Relaxed structures from a DFT study of interstitial B in Y3Al5O12 (Ia-3d)

They can include metastable forms and reference structures, such as a clean host or a free molecule. Learned potentials proposed many of the starting structures, and made any amorphous part.

A periodic cell (Al20BO48Y12, charge +3), relaxed in r2SCAN:
81
Lattice="6.0052 6.0052 -6.0052 6.0052 6.0052 6.0052 6.0052 -6.0052 -6.0052" pbc="T T T"
O 11.617 0.612 -10.223
Al 10.481 0.03 -9.02
Al 9.067 -2.82 -8.92
O 13.234 2.393 -8.637
O 9.352 1.246 -8.385
Al 12.026 2.997 -7.516
O 8.332 3.713 -7.355
O 7.811 -0.366 -6.65
O 6.631 -4.254 -6.401
O 12.61 4.234 -6.375
O 11.407 1.807 -6.347
Al 12 -0.007 -6.071
Al 9.01 -1.476 -5.982
Y 8.994 1.485 -6.016
Al 9.019 4.572 -5.952
Y 15.001 4.556 -6.04
Al 17.956 6.002 -5.967
O 6.619 1.793 -5.651
O 10.244 -0.334 -5.387
O 7.772 5.663 -5.401
O 13.77 6.387 -5.404
O 8.394 -2.588 -4.765
O 9.554 3.37 -4.829
Y 6.026 -3.018 -4.527
Al 5.971 2.986 -4.497
Y 11.795 3.183 -4.532
O 11.57 5.433 -4.261
O 6.399 -0.601 -4.243
O 12.543 0.664 -4.206
O 8.65 1.215 -3.639
O 15.332 4.824 -3.64
O 9.349 7.231 -3.581
O 4.7 2.403 -3.361
O 7.181 3.585 -3.367
O 13.221 8.433 -3.346
Y 4.584 -0.002 -3.106
Al 8.975 -2.97 -2.997
Al 7.531 0.007 -3.02
Y 10.537 0.006 -3.017
Al 8.959 2.976 -2.995
Y 7.471 5.983 -3.009
Al 10.469 6.001 -2.998
Y 13.464 6.075 -3.036
O 10.776 2.389 -2.656
O 13.232 3.54 -2.712
O 4.808 -2.422 -2.65
O 8.655 -1.193 -2.378
O 9.356 4.765 -2.431
O 6.371 0.613 -1.824
O 5.579 5.391 -1.803
O 11.613 6.6 -1.801
Y 6.008 2.998 -1.484
Al 12.02 2.962 -1.525
Y 11.872 8.936 -1.472
O 8.369 2.622 -1.227
O 3.554 3.33 -1.182
O 9.556 8.667 -1.173
O 4.15 -0.295 -0.689
O 7.78 6.331 -0.658
O 10.187 0.352 -0.617
O 11.433 4.197 -0.402
Al 9.031 7.413 -0.111
Al 6.003 0.047 -0.047
Al 8.983 1.49 -0.032
Y 9.026 4.463 -0.037
Al 12.035 5.97 -0.033
Y 3.024 1.539 0.168
O 5.398 1.799 0.376
O 6.589 4.241 0.372
O 11.33 10.204 0.409
O 10.246 6.355 0.564
O 9.648 2.579 1.167
O 8.276 8.263 1.338
Al 5.999 3.023 1.509
B 7.693 7.261 2.163
O 8.738 4.694 2.303
O 4.761 3.592 2.634
Al 9.083 2.939 2.898
O 8.374 7.001 3.352
Al 7.807 5.23 3.655
O 6.23 5.302 4.28

A periodic cell (Al20BO48Y12, charge +1), relaxed in r2SCAN:
81
Lattice="6.0052 6.0052 -6.0052 6.0052 6.0052 6.0052 6.0052 -6.0052 -6.0052" pbc="T T T"
O 11.62 0.594 -10.277
Al 10.486 -0.005 -9.07
Al 9.068 2.918 -8.965
O 13.261 2.317 -8.607
O 9.357 1.17 -8.411
Al 12.042 2.971 -7.507
O 8.403 3.329 -7.182
O 7.739 -0.377 -6.639
O 11.246 1.818 -6.457
O 6.607 -4.226 -6.393
O 12.632 4.202 -6.369
Al 11.702 0.002 -6.152
Al 8.911 -1.525 -6.018
Al 9.015 4.498 -6.012
Y 14.996 4.513 -6.007
Y 8.916 1.501 -5.944
O 6.584 1.787 -5.634
O 10.096 -0.388 -5.415
O 7.791 5.639 -5.436
O 13.795 6.362 -5.4
O 8.373 -2.659 -4.786
O 14.374 2.608 -4.752
O 9.564 3.412 -4.736
Y 6.02 -3.017 -4.51
Al 5.998 3.02 -4.519
Y 11.857 3.145 -4.508
O 12.085 0.813 -4.417
O 6.409 -0.607 -4.222
O 11.608 5.425 -4.199
O 8.632 1.229 -3.568
O 15.368 4.769 -3.634
O 9.376 7.212 -3.62
O 4.785 2.406 -3.393
O 7.207 3.618 -3.376
O 13.223 8.405 -3.392
Y 7.5 5.981 -3.158
Y 4.58 -0.032 -2.981
Al 7.519 -0.009 -2.994
Y 10.492 -0.004 -2.979
Al 2.994 2.994 -2.971
Al 10.482 6.017 -2.958
Y 13.495 5.999 -3
Al 9.005 8.99 -3.003
Al 8.975 3.022 -2.942
O 4.866 -2.447 -2.652
O 10.745 2.439 -2.602
O 13.197 3.586 -2.649
O 8.635 -1.234 -2.394
O 9.302 4.859 -2.299
O 2.759 1.208 -2.242
O 5.651 5.424 -1.858
O 6.394 0.604 -1.777
O 11.632 6.625 -1.781
Y 5.996 3.003 -1.513
Al 11.992 2.999 -1.495
Y 12.028 9.003 -1.527
O 8.357 2.667 -1.167
O 3.607 3.409 -1.215
O 9.631 8.628 -1.202
O 4.254 -0.408 -0.587
O 10.206 0.361 -0.647
O 11.393 4.205 -0.351
O 7.639 6.56 -0.187
Al 12.005 0.016 -0.052
Al 6.015 0.01 0.002
Y 3.045 1.504 0.009
Al 8.998 1.494 -0.008
Al 12.006 5.982 -0.01
Y 8.968 4.486 0.146
Al 9.154 7.558 0.072
O 11.421 10.236 0.33
O 5.41 1.799 0.352
O 6.514 4.294 0.369
O 10.259 6.332 0.597
O 9.627 2.593 1.215
B 7.425 6.662 1.259
Al 5.989 3.016 1.497
O 4.774 3.607 2.635
O 8.802 4.636 2.558
Al 7.752 5.926 3.099
O 6.409 5.437 4.137

A periodic cell (Al20BO48Y12, charge -1), relaxed in r2SCAN:
81
Lattice="6.0052 6.0052 -6.0052 6.0052 6.0052 6.0052 6.0052 -6.0052 -6.0052" pbc="T T T"
O 11.619 0.585 -10.234
Al 10.493 -0.007 -9.015
Al 14.978 2.994 -9.013
O 13.185 2.422 -8.653
O 9.353 1.202 -8.417
Al 11.953 3.033 -7.499
O 8.343 3.403 -7.259
O 7.791 -0.326 -6.635
O 12.704 4.259 -6.479
O 11.437 1.724 -6.447
O 6.605 -4.186 -6.323
Al 9.019 4.748 -6.33
Al 8.985 -1.47 -6.033
Y 9.066 1.587 -5.972
Y 14.97 4.481 -6.022
O 6.584 1.779 -5.671
O 7.7 5.698 -5.584
O 10.215 -0.362 -5.449
O 13.721 6.358 -5.367
B 10.241 4.324 -4.924
O 8.393 -2.592 -4.801
O 14.437 2.601 -4.828
Y 5.984 -3 -4.487
Y 12.112 2.831 -4.518
Al 6.015 2.998 -4.529
O 9.827 3.073 -4.39
O 12.37 0.523 -4.29
O 11.448 5.135 -4.272
O 6.361 -0.613 -4.249
O 8.611 1.158 -3.578
O 15.364 4.787 -3.623
O 9.32 7.211 -3.59
O 4.777 2.419 -3.397
O 7.243 3.552 -3.378
O 13.217 8.402 -3.39
Y 10.492 -0.013 -3.054
Y 4.485 0.091 -3.137
Y 7.507 5.9 -3.126
Al 7.499 -0.063 -3.027
Al 14.99 3.016 -3.017
Al 10.402 5.929 -3.023
Y 13.475 5.974 -3.034
Al 9.014 2.871 -2.82
O 4.746 -2.38 -2.645
O 13.221 3.649 -2.609
O 2.52 1.278 -2.487
O 8.649 -1.243 -2.42
O 10.835 2.233 -2.434
O 9.359 4.714 -2.27
O 11.603 6.566 -1.877
O 6.411 0.633 -1.849
O 5.638 5.343 -1.841
Y 5.974 2.964 -1.514
Al 12.035 3.009 -1.466
Y 11.985 9.008 -1.523
O 3.596 3.382 -1.226
O 9.607 8.631 -1.246
O 8.343 2.58 -1.143
O 4.184 -0.05 -0.978
O 10.167 0.332 -0.556
O 7.786 6.343 -0.646
O 11.411 4.23 -0.358
Al 5.975 -0.021 -0.153
Al 6 5.965 -0.067
Al 8.994 7.487 -0.067
Al 11.955 0.015 -0.042
Y 2.958 1.549 0.006
Y 8.99 4.494 0.006
Al 12.015 6.001 -0.046
Al 8.97 1.461 0.057
O 6.581 4.179 0.334
O 5.4 1.724 0.395
O 11.404 10.211 0.354
O 10.219 6.376 0.531
O 9.594 2.62 1.226
Al 5.993 2.974 1.484
O 8.625 4.803 2.382
O 4.772 3.572 2.6
Al 8.989 2.998 2.993
Al 7.47 6.004 2.965
O 6.322 5.405 4.167

A periodic cell (Al20BO48Y12, charge -1), relaxed in r2SCAN:
81
Lattice="6.0052 6.0052 -6.0052 6.0052 6.0052 6.0052 6.0052 -6.0052 -6.0052" pbc="T T T"
O 11.628 0.601 -10.268
Al 10.486 -0.011 -9.082
Al 8.983 -3.018 -8.975
Al 9.026 2.942 -8.974
O 13.222 2.424 -8.674
O 9.353 1.175 -8.451
Al 12.014 3.025 -7.542
O 8.396 3.303 -7.187
O 7.801 -0.371 -6.599
O 11.211 1.857 -6.512
O 6.603 -4.239 -6.397
O 12.62 4.212 -6.383
Al 11.969 0.113 -6.245
Al 9.035 -1.475 -5.981
Y 8.973 1.493 -5.968
Al 9.013 4.477 -6.022
Y 14.997 4.47 -5.994
O 6.586 1.77 -5.628
O 10.263 -0.322 -5.385
O 7.806 5.628 -5.446
O 13.796 6.369 -5.412
O 8.424 -2.618 -4.788
O 14.344 2.605 -4.772
O 9.581 3.354 -4.786
Y 5.996 -3.004 -4.528
Al 5.975 2.978 -4.503
Y 11.883 3.067 -4.505
O 6.392 -0.609 -4.214
O 11.642 5.423 -4.227
O 12.364 1.029 -3.581
O 8.628 1.209 -3.574
O 15.359 4.759 -3.632
O 9.395 7.232 -3.632
O 4.764 2.395 -3.367
O 7.197 3.58 -3.384
O 13.199 8.388 -3.376
Y 7.536 5.95 -3.103
Y 4.513 -0.007 -3.026
Al 7.504 -0.013 -2.991
Al 8.981 3.017 -2.96
Al 10.495 6.003 -2.997
Y 13.5 5.986 -2.996
Al 8.998 8.994 -2.984
Y 10.495 0.021 -2.92
O 4.816 -2.402 -2.675
O 13.197 3.616 -2.631
O 10.685 2.448 -2.539
O 9.397 4.752 -2.512
O 8.63 -1.219 -2.373
O 2.728 1.215 -2.245
O 5.609 5.39 -1.872
O 6.366 0.6 -1.789
O 11.642 6.591 -1.79
Y 6.002 3.007 -1.503
Al 11.981 2.998 -1.5
Y 11.99 8.982 -1.494
O 8.33 2.671 -1.174
O 3.617 3.413 -1.205
O 9.592 8.625 -1.175
O 7.973 6.329 -1.047
O 4.24 -0.407 -0.587
O 10.206 0.362 -0.608
O 11.424 4.216 -0.351
Al 6.01 0.004 -0.005
Y 3.036 1.512 0.018
Al 8.993 1.521 -0.007
Al 11.998 5.979 -0.004
Al 8.929 7.415 -0.002
Al 12.01 11.993 -0.01
Y 8.86 4.589 0.164
O 5.401 1.797 0.361
O 6.556 4.245 0.361
O 11.389 10.213 0.391
O 10.247 6.359 0.606
O 9.599 2.625 1.222
B 7.179 6.758 1.302
Al 5.985 3.018 1.506
O 4.774 3.611 2.648
O 8.695 4.679 2.599
Al 7.628 5.967 3.168
O 6.393 5.29 4.263

A periodic cell (Al20BO48Y12, charge -1), relaxed in r2SCAN:
81
Lattice="6.0052 6.0052 -6.0052 6.0052 6.0052 6.0052 6.0052 -6.0052 -6.0052" pbc="T T T"
Al 11.999 0.019 -11.964
O 11.641 0.621 -10.226
Al 10.457 -0.012 -9.1
Al 14.987 2.983 -8.976
Al 9.107 2.925 -8.935
O 13.259 2.403 -8.652
O 9.353 1.17 -8.417
Al 12.09 3.062 -7.522
O 8.425 3.344 -7.146
O 7.716 -0.363 -6.631
O 11.225 1.915 -6.546
O 6.618 -4.199 -6.343
Al 11.792 0.22 -6.331
O 12.645 4.235 -6.337
Al 8.922 -1.512 -6.062
Al 9.042 4.505 -5.959
Y 15.01 4.504 -5.985
Y 8.932 1.502 -5.915
O 10.143 -0.375 -5.573
O 6.568 1.788 -5.605
O 7.814 5.633 -5.368
O 13.798 6.39 -5.364
O 8.392 -2.617 -4.795
O 14.352 2.611 -4.754
O 9.611 3.389 -4.727
O 12.1 0.758 -4.602
Y 6.012 -2.975 -4.496
Al 5.984 2.995 -4.461
Y 11.945 2.999 -4.497
O 6.397 -0.556 -4.204
O 11.626 5.435 -4.197
O 8.659 1.223 -3.588
O 15.329 4.764 -3.624
O 9.357 7.205 -3.613
O 4.778 2.398 -3.322
O 7.215 3.588 -3.345
O 13.235 8.451 -3.34
Y 10.614 -0.083 -3.026
Y 4.569 0.034 -2.969
Al 7.542 0.016 -2.975
Al 14.951 2.951 -2.994
Y 7.521 5.975 -3.015
Al 10.486 6.013 -2.976
Y 13.477 6.012 -2.987
Al 9.013 3.003 -2.932
O 4.909 -2.427 -2.651
O 10.783 2.386 -2.58
O 13.184 3.601 -2.622
O 8.636 -1.219 -2.383
O 2.616 1.146 -2.356
O 9.376 4.791 -2.362
O 5.569 5.37 -1.897
O 11.61 6.637 -1.773
O 6.412 0.622 -1.746
Y 5.994 3.042 -1.465
Al 11.987 3.007 -1.468
Y 11.983 9.012 -1.451
O 3.543 3.346 -1.236
O 9.567 8.632 -1.158
O 8.352 2.665 -1.15
O 7.67 6.478 -0.757
O 4.251 -0.35 -0.553
O 10.214 0.367 -0.567
O 11.389 4.231 -0.338
Al 6.029 0.046 0.046
Y 2.992 1.508 0.027
Al 9.006 1.511 0.016
Al 11.96 6.009 0.005
Al 8.906 7.487 0.024
Y 8.907 4.563 0.183
O 5.452 1.886 0.414
O 6.512 4.42 0.408
O 11.383 10.222 0.44
O 10.175 6.393 0.606
O 9.622 2.608 1.243
Al 5.985 3.122 1.603
B 6.69 5.434 1.561
O 4.704 3.511 2.72
O 8.973 4.657 2.665
Al 7.679 5.694 3.194
O 6.407 5.398 4.386

A periodic cell (Al20BO48Y12, atomic moments summing to 0.6 μB), relaxed in r2SCAN:
81
Lattice="6.0052 6.0052 -6.0052 6.0052 6.0052 6.0052 6.0052 -6.0052 -6.0052" pbc="T T T"
O 11.605 0.63 -10.148
Al 10.468 0 -8.955
O 13.223 2.405 -8.691
O 9.331 1.226 -8.42
Al 11.997 2.999 -7.569
O 8.364 3.391 -7.27
O 7.793 -0.401 -6.667
O 6.543 -4.461 -6.544
O 11.367 1.779 -6.484
O 12.597 4.194 -6.417
Y 9.003 1.488 -6.06
Y 14.952 4.477 -6.073
Al 9 -1.522 -6.038
Al 8.941 4.498 -6.028
Al 11.984 5.981 -6.024
O 6.645 1.75 -5.686
Al 5.802 5.78 -5.71
O 10.211 -0.382 -5.452
O 13.732 6.355 -5.393
O 7.718 5.579 -5.319
O 8.357 -2.692 -4.872
O 9.585 3.351 -4.851
O 14.442 2.587 -4.841
Y 11.975 2.984 -4.578
Y 5.979 -3.044 -4.545
Al 6.078 2.914 -4.498
O 12.388 0.623 -4.45
O 6.416 -0.642 -4.266
O 11.619 5.36 -4.249
O 9.385 7.207 -3.655
O 8.648 1.194 -3.64
O 15.371 4.805 -3.615
O 4.894 2.384 -3.368
O 7.259 3.588 -3.385
O 13.193 8.408 -3.398
Y 10.582 0.024 -3.064
Al 3.103 3.046 -3.059
Y 4.567 -0.045 -3.042
Al 7.541 -0.03 -3.037
Al 8.997 2.992 -3.043
Y 7.53 6.004 -3.001
Al 10.499 5.983 -3.041
Y 13.49 5.985 -3.038
O 4.783 -2.401 -2.703
O 10.737 2.443 -2.719
O 13.245 3.548 -2.692
O 2.941 1.309 -2.545
O 8.665 -1.237 -2.433
O 9.375 4.78 -2.414
O 6.401 0.547 -1.807
O 5.64 5.367 -1.817
O 11.635 6.568 -1.822
Al 11.998 2.933 -1.617
Y 6.029 2.963 -1.528
Y 11.96 8.978 -1.519
O 9.618 8.619 -1.284
O 8.403 2.601 -1.23
O 3.638 3.383 -1.241
O 7.821 6.363 -0.676
O 4.191 -0.406 -0.615
O 10.152 0.34 -0.443
O 11.464 4.115 -0.414
Y 3.016 1.458 -0.105
Al 5.991 5.981 -0.095
Al 9.052 7.482 -0.071
Al 8.938 1.492 0.035
Y 9.001 4.486 -0.046
Al 12.04 5.954 -0.05
O 5.38 1.764 0.333
O 6.619 4.192 0.314
O 10.261 6.338 0.539
O 11.259 10.083 0.519
O 9.565 2.649 1.212
Al 5.994 2.998 1.455
O 8.621 4.869 2.323
O 4.783 3.609 2.569
Al 7.677 6.344 2.705
Al 3.006 2.992 2.937
Al 8.952 3.044 2.973
B 6.632 6.537 4.345
O 6.116 5.245 4.579

A periodic cell (Al20BO48Y12, atomic moments summing to 0.6 μB), relaxed in r2SCAN:
81
Lattice="6.0052 6.0052 -6.0052 6.0052 6.0052 6.0052 6.0052 -6.0052 -6.0052" pbc="T T T"
O 11.658 0.643 -10.296
Al 10.513 0.059 -9.056
O 13.203 2.402 -8.662
O 9.39 1.263 -8.433
Al 12.006 3.013 -7.513
O 8.4 3.39 -7.257
O 6.769 -4.255 -6.613
O 7.771 -0.336 -6.591
O 11.393 1.798 -6.39
O 12.667 4.193 -6.374
Al 11.979 -0.011 -6.056
Al 8.972 -1.482 -6.001
Y 8.991 1.516 -6.022
Al 9.01 4.512 -6.035
Y 15.005 4.514 -6.008
Al 12.036 5.976 -6.016
O 6.564 1.786 -5.625
O 10.191 -0.351 -5.426
O 7.798 5.639 -5.385
O 13.807 6.394 -5.446
O 8.368 -2.637 -4.799
O 14.388 2.643 -4.755
O 9.572 3.365 -4.81
Y 6.003 -3.007 -4.547
Al 5.92 2.961 -4.48
Y 12.044 2.956 -4.499
O 12.332 0.473 -4.293
O 11.6 5.486 -4.267
O 6.346 -0.62 -4.223
O 8.611 1.214 -3.63
O 15.382 4.86 -3.64
O 9.366 7.232 -3.568
O 7.161 3.583 -3.379
O 13.206 8.469 -3.39
O 4.671 2.36 -3.338
Y 13.488 6.147 -3.079
Al 8.977 -2.986 -2.99
Y 4.481 -0.045 -2.984
Al 7.486 0.001 -3.025
Y 10.473 0.018 -3.028
Al 8.979 3.005 -3.04
Al 14.877 3.201 -2.953
Y 7.503 5.997 -3.017
Al 10.506 5.996 -3.005
O 4.802 -2.388 -2.672
O 10.768 2.433 -2.675
O 13.08 4.054 -2.728
O 8.621 -1.205 -2.409
O 9.356 4.789 -2.425
O 2.567 0.582 -1.89
B 13.645 1.66 -1.929
O 6.359 0.601 -1.81
O 5.626 5.445 -1.839
O 11.618 6.626 -1.791
Al 12.033 3.116 -1.642
Y 5.977 3 -1.521
Y 11.952 8.976 -1.499
O 8.4 2.631 -1.25
O 3.656 3.422 -1.19
O 9.579 8.653 -1.2
O 4.321 -0.456 -0.561
O 10.251 0.382 -0.622
O 7.782 6.387 -0.627
O 11.412 4.19 -0.385
Al 9.023 1.512 -0.045
Y 8.991 4.502 -0.041
Al 11.998 6.008 -0.01
Al 8.984 7.511 0.019
Al 12.011 11.925 -0.025
Y 3.189 1.481 0.159
O 6.59 4.21 0.303
O 5.43 1.796 0.354
O 11.369 10.203 0.398
O 10.205 6.367 0.592
O 9.621 2.626 1.184
Al 5.992 3.039 1.474
O 8.625 4.761 2.286
O 4.745 3.59 2.59
Al 9.006 3.016 2.971
Al 7.391 5.82 2.956
O 6.259 5.243 4.196

A periodic cell (Al20BO48Y12, atomic moments summing to 0.6 μB), relaxed in r2SCAN:
81
Lattice="6.0052 6.0052 -6.0052 6.0052 6.0052 6.0052 6.0052 -6.0052 -6.0052" pbc="T T T"
O 11.606 0.527 -10.18
Al 10.291 -0.103 -9.179
O 13.211 2.377 -8.633
O 9.35 1.249 -8.494
B 10.354 -1.415 -7.712
Al 11.985 2.971 -7.51
O 8.406 3.377 -7.214
O 7.769 -0.348 -6.514
O 11.423 1.756 -6.357
O 12.58 4.209 -6.394
O 6.6 -4.232 -6.348
Y 14.917 4.509 -6.173
Y 9.041 1.505 -6.054
Al 5.994 0.009 -5.991
Al 9.002 4.508 -5.999
Al 6.003 5.983 -5.99
Al 11.996 5.989 -5.989
Al 9.002 -1.407 -5.836
O 6.602 1.793 -5.634
O 13.736 6.451 -5.496
O 7.8 5.646 -5.383
O 10.247 -0.306 -5.236
O 14.363 2.589 -4.878
O 8.348 -2.643 -4.781
O 9.631 3.368 -4.805
Y 5.981 -3.012 -4.497
Al 6.007 3.016 -4.507
Y 12.03 3.003 -4.501
O 6.349 -0.609 -4.214
O 12.43 0.628 -4.169
O 11.647 5.358 -4.198
O 15.136 4.853 -4.069
O 8.638 1.239 -3.596
O 9.35 7.197 -3.614
O 4.777 2.369 -3.405
O 7.231 3.603 -3.378
O 13.214 8.405 -3.341
Al 15.041 3.086 -3.241
Y 4.498 0.014 -3.002
Al 7.507 0.007 -3.043
Y 10.533 0.031 -2.97
Al 9.042 3.015 -3.028
Y 7.466 5.984 -2.972
Al 10.498 5.996 -3.008
Y 13.494 6.004 -2.972
Al 9.003 8.982 -3.024
O 4.783 -2.405 -2.63
O 10.844 2.423 -2.642
O 13.325 3.608 -2.588
O 8.634 -1.216 -2.473
O 2.669 1.308 -2.368
O 9.366 4.79 -2.404
O 6.377 0.577 -1.809
O 11.624 6.601 -1.786
O 5.678 5.257 -1.567
Y 6.192 2.845 -1.468
Al 12.059 3.005 -1.49
Y 12.009 9.007 -1.491
O 9.608 8.616 -1.26
O 8.473 2.633 -1.239
O 4.005 3.488 -0.841
O 4.207 -0.364 -0.605
O 10.222 0.362 -0.614
O 7.793 6.349 -0.606
O 11.42 4.213 -0.373
Al 9.019 7.484 -0.051
Y 3.024 1.512 0.017
Al 9.023 1.499 0
Y 9.031 4.504 -0.001
Al 6.064 5.987 0.127
O 5.403 1.718 0.427
O 6.687 4.166 0.441
O 11.415 10.217 0.353
O 10.221 6.37 0.59
O 9.611 2.649 1.204
Al 5.997 2.967 1.522
O 8.654 4.823 2.434
O 4.776 3.588 2.632
Al 8.993 3.019 2.996
Al 7.547 6.051 3.059
O 6.399 5.415 4.236

A periodic cell (Al20BO48Y12, charge +2, atomic moments summing to 0.6 μB), relaxed in r2SCAN:
81
Lattice="6.0052 6.0052 -6.0052 6.0052 6.0052 6.0052 6.0052 -6.0052 -6.0052" pbc="T T T"
Al 11.98 0.008 -11.969
O 11.648 0.619 -10.224
Al 9.032 -2.97 -9.01
Al 10.522 -0.02 -9.035
Al 9.014 2.916 -9.011
Al 14.977 2.983 -8.984
O 13.196 2.403 -8.651
O 9.425 1.198 -8.389
Al 11.992 3.05 -7.539
O 8.408 3.404 -7.265
O 7.822 -0.357 -6.603
O 6.633 -4.225 -6.387
O 11.45 1.836 -6.351
O 12.612 4.258 -6.418
Al 11.985 0.108 -6.19
Al 9.038 -1.491 -6.007
Al 6.039 0.01 -6.01
Y 9.007 1.513 -6.012
Al 9.019 4.517 -6.023
Y 15.017 4.502 -6.004
O 6.629 1.79 -5.644
O 10.308 -0.367 -5.444
O 7.802 5.641 -5.41
O 13.79 6.382 -5.413
O 8.41 -2.612 -4.788
O 14.366 2.602 -4.767
O 9.624 3.374 -4.818
Y 6.024 -2.999 -4.527
Al 6.017 3 -4.513
Y 11.999 3.163 -4.526
O 6.379 -0.609 -4.23
O 11.656 5.425 -4.237
O 8.668 1.182 -3.651
O 15.389 4.787 -3.626
O 9.367 7.206 -3.608
O 4.805 2.399 -3.377
O 7.242 3.589 -3.387
O 13.239 8.296 -3.344
Al 9.025 2.955 -3.054
Y 7.531 5.972 -3.067
Y 10.486 -0.074 -3.005
Y 4.545 0.02 -3.027
Al 7.518 -0.004 -3.023
Al 10.527 6.02 -3.016
Y 13.53 5.992 -2.981
O 4.742 -2.358 -2.669
O 10.874 2.312 -2.708
O 13.241 3.612 -2.645
O 9.434 4.748 -2.459
O 8.639 -1.214 -2.394
O 2.71 1.257 -2.333
O 6.375 0.63 -1.827
O 5.66 5.372 -1.821
O 11.636 6.601 -1.779
Y 6.016 2.976 -1.536
Al 12.04 2.971 -1.53
Y 11.992 9 -1.481
O 8.439 2.611 -1.269
O 3.646 3.394 -1.217
O 9.585 8.627 -1.193
O 4.229 -0.356 -0.623
O 10.213 0.372 -0.59
O 7.806 6.333 -0.643
O 11.447 4.209 -0.414
Y 9.194 4.49 -0.206
Al 6.023 0.021 -0.031
Y 3.035 1.526 0.041
Al 8.997 1.503 -0.005
Al 8.99 7.491 0.017
O 5.414 1.807 0.346
O 6.783 4.185 0.431
O 11.398 10.218 0.384
O 10.228 6.36 0.616
O 9.583 2.682 1.194
Al 5.974 2.897 1.586
B 7.059 4.837 1.675
O 6.565 6.239 1.745
O 8.401 4.823 2.304
O 4.729 3.525 2.658
Al 7.519 6.128 3.303
O 6.321 5.433 4.304

A periodic cell (Al20BO48Y12, charge +3), relaxed in HSE06:
81
Lattice="6.0052 6.0052 -6.0052 6.0052 6.0052 6.0052 6.0052 -6.0052 -6.0052" pbc="T T T"
O 11.383 0.89 -9.961
B 10.364 1.849 -9.552
Al 10.504 -0.293 -8.882
O 10.784 3.109 -8.811
O 9.467 1.171 -8.593
O 13.31 2.403 -8.65
Al 12.071 2.886 -7.506
O 8.411 3.371 -7.166
O 7.84 -0.333 -6.63
O 11.403 1.737 -6.377
O 12.561 4.189 -6.438
O 6.609 -4.2 -6.337
Al 9.069 -1.471 -6.038
Al 8.991 4.539 -5.954
Y 15.005 4.483 -6.012
Al 11.992 5.976 -6.027
Y 8.996 1.513 -5.877
O 6.613 1.802 -5.616
O 10.248 -0.351 -5.388
O 7.755 5.693 -5.353
O 13.788 6.33 -5.417
O 8.508 -2.603 -4.801
O 14.389 2.628 -4.8
O 9.61 3.397 -4.766
Y 6.345 -2.804 -4.582
Al 6.046 3.032 -4.479
Y 12.004 3 -4.511
O 6.396 -0.59 -4.193
O 12.393 0.619 -4.213
O 11.642 5.387 -4.229
O 8.654 1.222 -3.59
O 15.337 4.727 -3.624
O 9.402 7.22 -3.605
O 4.81 2.428 -3.365
O 7.253 3.618 -3.337
O 13.195 8.431 -3.327
Y 4.535 0.2 -3.06
Al 7.534 0.011 -2.965
Y 10.524 -0.011 -3.017
Al 9.034 3.017 -2.978
Al 14.976 2.995 -3
Y 7.562 6.021 -2.966
Al 10.522 6.003 -3.005
Y 13.471 5.961 -3.037
Al 9.076 9.007 -2.972
O 10.797 2.387 -2.637
O 13.202 3.615 -2.632
O 8.661 -1.209 -2.379
O 2.64 1.25 -2.386
O 9.383 4.812 -2.364
O 6.374 0.627 -1.791
O 5.714 5.307 -1.752
O 11.662 6.61 -1.797
Y 6.067 2.983 -1.464
Al 11.99 3 -1.507
Y 11.951 8.986 -1.457
O 8.457 2.65 -1.154
O 3.638 3.396 -1.236
O 9.654 8.643 -1.186
O 4.194 -0.383 -0.654
O 10.261 0.353 -0.588
O 7.823 6.358 -0.601
O 11.414 4.227 -0.354
Al 8.994 1.429 -0.033
Y 3.065 1.515 -0.004
Y 9.038 4.533 -0.015
Al 6.038 5.987 0.046
Al 12.022 6.04 -0.026
Al 9.018 7.51 0.01
O 5.399 1.779 0.377
O 6.659 4.204 0.416
O 11.449 10.292 0.428
O 10.245 6.388 0.61
O 9.608 2.441 1.35
Al 5.978 3.002 1.512
O 8.71 4.852 2.415
O 4.804 3.617 2.665
Al 7.523 6.06 2.992
Al 8.739 3.217 3.102
O 6.418 5.385 4.184
Al 6.048 6 5.871
